Crystal record: Sn4Cd2Te5S (Cmmm)

This crystal was built from Sn2HgS3 (Imm2) by replacing Hg by Cd, then rearranging the Sn and Cd atoms into a pattern of space group I4mm, then replacing 83.3% of the S by Te in an ordered pattern.

r2SCAN: meta-GGA DFT (our DFT code), gave the structure
PBEsol: plane-wave DFT (our DFT code), relaxed for itself
PET-OMat-S: machine-learned potential, relaxed for itself

Computing times, on virtual CPUs of a shared AMD EPYC server
Method | k-points | One run
r2SCAN (our DFT code) | 6×6×6 | 1.7 min on 2 CPUs
PBEsol (our DFT code) | 6×6×6 | 2.2 min on 1 CPU
OFR2 (VASP) | 6×6×6 | not given
r2SCAN+SOC (our DFT code) | 6×6×6 | 90 s on 6 CPUs
HSE06 (our DFT code) | 6×6×6 | 1.9 min on 16 CPUs
HISS (our DFT code) | 6×6×6 | 1.8 min on 16 CPUs
PET-OMat-S | n/a | under 1 s on 1 CPU
One run is the wall time to compute the 12-atom cell from scratch, at fixed geometry with those k-points, plus any analysis of its bands, orbitals and charges, which differs between methods.

A machine-learned potential finds that this structure, once disturbed, distorts and gains at least 24 meV per atom. The formation energy's elemental references include the S8 molecule. The density of states is a broadened average over interpolated bands, and can be 20% or more from the value at the Fermi level itself.

Formation energy (eV/atom): r2SCAN gives −0.319, PBEsol gives −0.284, PET-OMat-S gives −0.296
Volume per atom (Å³): r2SCAN gives 30.19, PBEsol gives 28.86, PET-OMat-S gives 30.75
Bulk modulus (GPa): PET-OMat-S gives 33
Density of states within 0.4 eV of E_F (states/eV per atom): r2SCAN gives 0.15, PBEsol gives 0.21

It has no band gap in r2SCAN, and the states at the Fermi level are mainly Te p and Sn p. It has none in HSE06 or HISS either.

At 0 K, PET-OMat-S finds it unstable, with imaginary vibration at the zone centre (down to 79i cm⁻¹).

{"space_group": "Cmmm (No. 65)", "abc_angstrom": [6.282, 18.336, 6.29], "angles": [90, 90, 90], "sites": [["Te", "4i", 0, 0.1589, 0], ["Te", "4j", 0, 0.3408, 0.5], ["Te", "2d", 0, 0, 0.5], ["S", "2b", 0, 0.5, 0], ["Sn", "4j", 0, 0.1647, 0.5], ["Sn", "4i", 0, 0.3547, 0], ["Cd", "2a", 0, 0, 0], ["Cd", "2c", 0, 0.5, 0.5]]}